Monoclinic LaAlTeSe from first principles

This crystal was built from LaAlTe2 (Pm) by making a 1 + 1 superlattice of Te and Se (010) planes (on the ordered crystal's own axes).

How was it computed?
Structure relaxed by r2SCAN in the program VASP. Also run on that structure: the hybrid HSE06 (VASP). Relaxed separately: PBEsol (VASP).

Computing times, on virtual CPUs of a shared AMD EPYC server
Method | k-points | One run
r2SCAN (VASP) | 7×7×5 | not given
r2SCAN (GPAW) | 7×7×5 | 11 min on 2 CPUs
PBEsol (VASP) | 7×7×5 | not given
r2SCAN+D3(BJ) (GPAW) | 7×7×5 | 11 min on 2 CPUs
M11-L (VASP) | 7×7×5 | not given
HSE06 (VASP) | 4×4×3 | not given
TPSSh (VASP) | 4×4×3 | not given
RPA@r2SCAN (VASP) | n/a | not given
One run is the wall time to compute the 4-atom cell from scratch, at fixed geometry with those k-points, plus any analysis of its bands, orbitals and charges, which differs between methods. Semilocal runs correct the energies, forces and stresses of TPSSh (VASP) for a coarse k-mesh, and a single run's time leaves them out. The RPA's time for a cell covers about twenty starts of its program, on the primitive cell and several k-meshes, which count as one run.

Spin-orbit coupling is left out of the properties listed below, though the crystal holds Te.

Where are the atoms?
The crystal is monoclinic (Pm). Its primitive cell in JSON:
{"lattice_angstrom": [[-1.5231, 4.1967, 0.0], [0.0, 0.0, 4.3163], [6.1611, -0.0294, 0.0]], "species": ["Al", "Se", "Te", "La"], "fractional": [[0.3667, 0.5, 0.3978], [0.689, 0.0, 0.4127], [0.4037, 0.5, 0.8395], [0.9835, 0.0, 0.0098]]}

What is known of its stability?
At 0 K, PBEsol finds no imaginary vibration at the zone centre. The RPA's numerical error is about 5 meV per atom in a crystal with a clear gap and 15 in one without, or at times three times that, so it doesn't resolve smaller differences. In RPA@r2SCAN (VASP), at the r2SCAN geometry, this crystal's formation energy from the elements is −1.333 eV/atom.

What does the calculation predict?
Property | r2SCAN | HSE06 | PBEsol
Band gap (eV) | 0.62 | 0.79 | 0.34
Formation energy (eV/atom) | −1.350 | n/a | −1.170
Volume per atom (Å³) | 27.85 | n/a | 26.50
Bulk modulus (GPa) | 53 | n/a | 56
Harmonic-mean electron mass (m_e) | 0.411 | n/a | 0.374
Harmonic-mean hole mass (m_e) | 0.28 | n/a | 0.19

In r2SCAN the gap is indirect. M11-L typically makes a semiconductor's gap 0.6 eV too narrow. M11-L in the program VASP disagrees on the band gap, giving 1.16 eV.